AuScSiGeN4 (I-4)

AuScSiGeN4 was modelled from AuInGe2N4 (I-4; itself made from CdGeN2 by substitution) by replacing In by Sc, then replacing 50% of the Ge by Si in an ordered pattern.

Method
We optimised the atoms and lattice with plane-wave PBEsol in our DFT code, keeping the symmetry. We then ran the hybrid HSE06+D3(BJ)-ATM (our DFT code) on the result. For comparison we relaxed it with the machine-learned potential PET-OMat-S.

Computing times, on virtual CPUs of a shared Intel Xeon (Granite Rapids) server
Method | k-points | One run
PBEsol (our DFT code) | 8×8×8 | 87 s on 1 CPU
LAK (VASP) | 8×8×8 | not given
HSE06+D3(BJ)-ATM (our DFT code) | 4×4×4 | 3 min on 1 CPU
PET-OMat-S | n/a | under 1 s on 1 CPU
One run is the wall time to compute the 8-atom cell from scratch, at fixed geometry with those k-points, plus any analysis of its bands, orbitals and charges, which differs between methods.

The HSE06+D3(BJ)-ATM k-mesh misses a band edge, which was reached by a step of 0.11 eV along the PBEsol bands.

Structure
data_AuScSiGeN4
_symmetry_space_group_name_H-M 'I-4'
_symmetry_Int_Tables_number 82
_cell_length_a 4.752
_cell_length_b 4.752
_cell_length_c 8.439
_cell_angle_alpha 90
_cell_angle_beta 90
_cell_angle_gamma 90
loop_
_atom_site_label
_atom_site_fract_x
_atom_site_fract_y
_atom_site_fract_z
N1 0.1807 0.2732 0.1228
Si1 0 0.5 0.25
Ge1 0 0 0
Sc1 0 0 0.5
Au1 0.5 0 0.25

Stability
At 0 K, PBEsol finds no imaginary vibration at the zone centre, though PET-OMat-S finds a vibration that is very soft or unstable. Its PBEsol energy of mixing from AuScGe2N4 and AuScSi2N4 in the I-4 structure is −5 meV/atom.

Properties
Property | Method and value
Band gap (eV) | PBEsol gives 0.84, HSE06+D3(BJ)-ATM gives 1.91
Formation energy (eV/atom) | PBEsol gives −0.672, PET-OMat-S gives −0.592
Volume per atom (Å³) | PBEsol gives 11.91, PET-OMat-S gives 12.31
Mean static permittivity | PBEsol gives 14.2

In PBEsol the gap is indirect; the valence edge is mainly N p and Au d; the conduction edge is mainly N s and Au s.